Relaxed structures: Pt2Si3

In Pt2Si3, every Pt atom was replaced by Cu, Ru or Ag. Each began in the structure of Pt2Si3, and the atoms and the lattice relaxed within its symmetry.

Pt2Si3 (P-3m1), unstable to distortion according to a learned potential, relaxed in r2SCAN (VASP):
{"group": "P-3m1", "cell": {"a": 3.962, "c": 5.881}, "sites": [["Pt", "2d", "1/3", "2/3", 0.2227], ["Si", "1a", 0, 0, 0], ["Si", "2d", "1/3", "2/3", 0.6341]]}

Pt2Si3 (P-3m1), unstable to distortion according to a learned potential, relaxed in AM05 (VASP):
{"group": "P-3m1", "cell": {"a": 3.976, "c": 5.714}, "sites": [["Pt", "2d", "1/3", "2/3", 0.2165], ["Si", "1a", 0, 0, 0], ["Si", "2d", "1/3", "2/3", 0.6406]]}

Cu2Si3 (P-3m1), unstable to distortion according to a learned potential, relaxed in PBEsol (GPAW):
{"group": "P-3m1", "cell": {"a": 3.734, "c": 5.957}, "sites": [["Cu", "2d", "1/3", "2/3", 0.2024], ["Si", "1a", 0, 0, 0], ["Si", "2d", "1/3", "2/3", 0.6145]]}

Cu2Si3 (P-3m1), unstable to distortion according to a learned potential, relaxed in AM05 (VASP):
{"group": "P-3m1", "cell": {"a": 3.766, "c": 5.742}, "sites": [["Cu", "2d", "1/3", "2/3", 0.198], ["Si", "1a", 0, 0, 0], ["Si", "2d", "1/3", "2/3", 0.6212]]}

Ru2Si3 (P-3m1), unstable to distortion according to a learned potential, relaxed in r2SCAN (VASP):
{"group": "P-3m1", "cell": {"a": 4.02, "c": 4.999}, "sites": [["Ru", "2d", "1/3", "2/3", 0.1598], ["Si", "1a", 0, 0, 0], ["Si", "2d", "1/3", "2/3", 0.6373]]}

Ru2Si3 (P-3m1), unstable to distortion according to a learned potential, relaxed in PBEsol (GPAW):
{"group": "P-3m1", "cell": {"a": 4.032, "c": 4.97}, "sites": [["Ru", "2d", "1/3", "2/3", 0.1573], ["Si", "1a", 0, 0, 0], ["Si", "2d", "1/3", "2/3", 0.6385]]}

Ru2Si3 (P-3m1), unstable to distortion according to a learned potential, relaxed in AM05 (VASP):
{"group": "P-3m1", "cell": {"a": 4.014, "c": 4.957}, "sites": [["Ru", "2d", "1/3", "2/3", 0.1577], ["Si", "1a", 0, 0, 0], ["Si", "2d", "1/3", "2/3", 0.6388]]}

Ag2Si3 (P-3m1), unstable to distortion according to a learned potential, relaxed in PBEsol (GPAW):
{"group": "P-3m1", "cell": {"a": 3.672, "c": 7.636}, "sites": [["Ag", "2d", "1/3", "2/3", 0.2039], ["Si", "1a", 0, 0, 0], ["Si", "2d", "1/3", "2/3", 0.5655]]}

Ag2Si3 (P-3m1), unstable to distortion according to a learned potential, relaxed in AM05 (VASP):
{"group": "P-3m1", "cell": {"a": 3.66, "c": 7.629}, "sites": [["Ag", "2d", "1/3", "2/3", 0.205], ["Si", "1a", 0, 0, 0], ["Si", "2d", "1/3", "2/3", 0.5653]]}

Ag2Si3 (P-3m1), held on the lattice of Pt2Si3, relaxed in r2SCAN (VASP):
{"group": "P-3m1", "cell": {"a": 3.962, "c": 5.88}, "sites": [["Ag", "2d", "1/3", "2/3", 0.1775], ["Si", "1a", 0, 0, 0], ["Si", "2d", "1/3", "2/3", 0.6007]]}

Ag2Si3 (P-3m1), held on the lattice of Pt2Si3, relaxed in PBEsol (GPAW):
{"group": "P-3m1", "cell": {"a": 3.987, "c": 5.758}, "sites": [["Ag", "2d", "1/3", "2/3", 0.1791], ["Si", "1a", 0, 0, 0], ["Si", "2d", "1/3", "2/3", 0.6144]]}

Ag2Si3 (P-3m1), held on the lattice of Pt2Si3, relaxed in AM05 (VASP):
{"group": "P-3m1", "cell": {"a": 3.976, "c": 5.713}, "sites": [["Ag", "2d", "1/3", "2/3", 0.1778], ["Si", "1a", 0, 0, 0], ["Si", "2d", "1/3", "2/3", 0.6151]]}
